Relaxed structures: PdSbSe

One point defect at a time was put into PdSbSe: Se vacancy; Pd-on-Se antisite; N interstitial. The perfect cell has 24 atoms. Its lattice was held, and the atoms relaxed.

PdSbSe (P213), relaxed in PBEsol (VASP):
{"group": "P2_13", "cell": {"a": 6.312}, "sites": [["Pd", "4a", 0.2444, 0.2556, 0.7444], ["Sb", "4a", 0.1239, 0.1239, 0.1239], ["Se", "4a", 0.1315, 0.6315, 0.8685]]}

A neutral Se vacancy in PdSbSe (P213), 24-atom cell, relaxed in PBEsol (VASP):
{"group": "R3", "cell": {"a": 8.927, "c": 21.867}, "sites": [["Pd", "3a", 0, 0, 0.3763], ["Pd", "3a", 0, 0, 0.8763], ["Pd", "9b", 0, 0.5086, 0.8728], ["Pd", "9b", 0.1623, 0.8282, 0.7063], ["Sb", "3a", 0, 0, 0.0852], ["Sb", "3a", 0, 0, 0.5628], ["Sb", "9b", 0.0079, 0.2577, 0.8123], ["Sb", "9b", 0.0854, 0.4164, 0.9765], ["Se", "3a", 0, 0, 0.6845], ["Se", "9b", 0.0059, 0.7543, 0.9373], ["Se", "9b", 0.0109, 0.7559, 0.4383]]}

A neutral Pd-on-Se antisite in PdSbSe (P213), 24-atom cell, relaxed in PBEsol (VASP):
{"group": "R3", "cell": {"a": 8.927, "c": 21.867}, "sites": [["Pd", "3a", 0, 0, 0.2045], ["Pd", "3a", 0, 0, 0.3745], ["Pd", "3a", 0, 0, 0.8756], ["Pd", "9b", 0.1619, 0.8189, 0.2056], ["Pd", "9b", 0.1642, 0.8301, 0.706], ["Sb", "3a", 0, 0, 0.0832], ["Sb", "3a", 0, 0, 0.5648], ["Sb", "9b", 0.0052, 0.2575, 0.8114], ["Sb", "9b", 0.0883, 0.4175, 0.974], ["Se", "3a", 0, 0, 0.6856], ["Se", "9b", 0.0016, 0.7532, 0.937], ["Se", "9b", 0.0099, 0.7559, 0.4367]]}

A neutral N interstitial in PdSbSe (P213), 24-atom cell, relaxed in PBEsol (VASP):
25
Lattice="6.3124 0 6.3124 0 6.3124 6.3124 0 -6.3124 6.3124" pbc="T T T"
Sb 2.393 -0.787 3.933
Pd 1.524 1.589 4.665
Se 0.892 -2.339 5.48
Se 0.837 3.957 5.506
Sb 0.711 -5.589 7.01
Sb 0.748 0.761 7.048
Se 3.945 -0.781 7.136
Pd 1.576 -1.622 7.823
Pd 4.674 1.585 7.901
Pd 1.601 4.686 7.873
Se 2.23 -4.07 8.53
Se 2.302 2.314 8.601
Sb 5.419 -2.387 8.684
N 3.716 -2.584 10.015
Sb 2.384 -0.881 10.212
Se 5.493 0.905 10.261
Pd 1.573 1.613 10.973
Pd 4.793 4.805 11.093
Pd 4.96 -1.338 11.261
Sb 3.913 -3.915 11.719
Sb 3.945 2.406 11.813
Se 3.961 -0.807 13.505
Pd 4.678 1.536 14.188
Sb 5.514 -2.355 15.006
Se 5.519 0.849 16.557
